Relaxed structures: PtNiAl2

Films of PtNiAl2 with (110) faces were cut to different thicknesses. Each has the bulk's composition, and bare surfaces. The in-plane lattice was held at the bulk's, and all atoms relaxed.

The (110) surface of PtNiAl2 (Fm-3m), 4.2 Å film, relaxed in r2SCAN:
8
Lattice="4.2067 0 0 0 5.9492 0 0 0 15.1007" pbc="T T F"
Pt 2.103 0 6.542
Al 0 1.51 6.472
Al 0 4.439 6.472
Ni 2.103 2.975 6.602
Ni 0 0 8.498
Al 2.103 1.464 8.629
Pt 0 2.975 8.559
Al 2.103 4.485 8.629

The (110) surface of PtNiAl2 (Fm-3m), 4.2 Å film, relaxed in PBEsol:
8
Lattice="4.2014 0 0 0 5.9416 0 0 0 15.1007" pbc="T T F"
Pt 2.101 0 6.549
Al 0 1.509 6.457
Al 0 4.432 6.457
Ni 2.101 2.971 6.616
Ni 0 0 8.484
Al 2.101 1.461 8.644
Pt 0 2.971 8.551
Al 2.101 4.48 8.644

The (110) surface of PtNiAl2 (Fm-3m), 6.3 Å film, relaxed in r2SCAN:
12
Lattice="4.2067 0 0 0 5.9492 0 0 0 17.2014" pbc="T T F"
Al 0 1.496 6.418
Al 0 4.453 6.418
Pt 2.103 0 6.591
Ni 2.103 2.975 6.682
Ni 0 0 8.601
Al 2.103 1.466 8.601
Pt 0 2.975 8.601
Al 2.103 4.483 8.601
Ni 2.103 2.975 10.52
Pt 2.103 0 10.61
Al 0 1.496 10.784
Al 0 4.453 10.784

The (110) surface of PtNiAl2 (Fm-3m), 6.3 Å film, relaxed in PBEsol:
12
Lattice="4.2014 0 0 0 5.9416 0 0 0 17.2014" pbc="T T F"
Al 0 1.495 6.416
Al 0 4.447 6.416
Pt 2.101 0 6.591
Ni 2.101 2.971 6.688
Ni 0 0 8.601
Al 2.101 1.463 8.601
Pt 0 2.971 8.601
Al 2.101 4.479 8.601
Ni 2.101 2.971 10.514
Pt 2.101 0 10.611
Al 0 1.495 10.786
Al 0 4.447 10.786

The (110) surface of PtNiAl2 (Fm-3m), 8.4 Å film, relaxed in r2SCAN:
16
Lattice="4.2067 0 0 0 5.9492 0 0 0 19.3021" pbc="T T F"
Al 0 1.499 6.436
Al 0 4.45 6.436
Pt 2.103 0 6.57
Ni 2.103 2.975 6.678
Al 2.103 1.471 8.57
Pt 0 2.975 8.65
Al 2.103 4.478 8.57
Ni 0 0 8.682
Ni 2.103 2.975 10.62
Pt 2.103 0 10.652
Al 0 1.503 10.732
Al 0 4.446 10.732
Ni 0 0 12.624
Pt 0 2.975 12.732
Al 2.103 1.475 12.866
Al 2.103 4.474 12.866

The (110) surface of PtNiAl2 (Fm-3m), 8.4 Å film, relaxed in PBEsol:
16
Lattice="4.2014 0 0 0 5.9416 0 0 0 19.3021" pbc="T T F"
Al 0 1.497 6.432
Al 0 4.445 6.432
Pt 2.101 0 6.573
Ni 2.101 2.971 6.684
Al 2.101 1.468 8.575
Pt 0 2.971 8.644
Al 2.101 4.473 8.575
Ni 0 0 8.683
Ni 2.101 2.971 10.619
Pt 2.101 0 10.658
Al 0 1.503 10.727
Al 0 4.439 10.727
Ni 0 0 12.618
Pt 0 2.971 12.729
Al 2.101 1.474 12.87
Al 2.101 4.468 12.87

The (110) surface of PtNiAl2 (Fm-3m), 10.5 Å film, relaxed in r2SCAN:
20
Lattice="4.2067 0 0 0 5.9492 0 0 0 21.4028" pbc="T T F"
Al 0 1.496 6.431
Al 0 4.453 6.431
Pt 2.103 0 6.566
Ni 2.103 2.975 6.662
Al 2.103 1.473 8.579
Pt 0 2.975 8.632
Al 2.103 4.476 8.579
Ni 0 0 8.677
Pt 2.103 0 10.701
Al 0 1.493 10.701
Ni 2.103 2.975 10.701
Al 0 4.456 10.701
Ni 0 0 12.726
Al 2.103 1.473 12.824
Pt 0 2.975 12.77
Al 2.103 4.476 12.824
Ni 2.103 2.975 14.74
Pt 2.103 0 14.836
Al 0 1.496 14.972
Al 0 4.453 14.972

The (110) surface of PtNiAl2 (Fm-3m), 10.5 Å film, relaxed in PBEsol:
20
Lattice="4.2014 0 0 0 5.9416 0 0 0 21.4028" pbc="T T F"
Al 0 1.495 6.427
Al 0 4.447 6.427
Pt 2.101 0 6.571
Ni 2.101 2.971 6.67
Al 2.101 1.471 8.584
Pt 0 2.971 8.631
Al 2.101 4.471 8.584
Ni 0 0 8.677
Pt 2.101 0 10.701
Al 0 1.492 10.701
Ni 2.101 2.971 10.701
Al 0 4.449 10.701
Ni 0 0 12.726
Al 2.101 1.471 12.819
Pt 0 2.971 12.772
Al 2.101 4.471 12.819
Ni 2.101 2.971 14.732
Pt 2.101 0 14.832
Al 0 1.495 14.975
Al 0 4.447 14.975
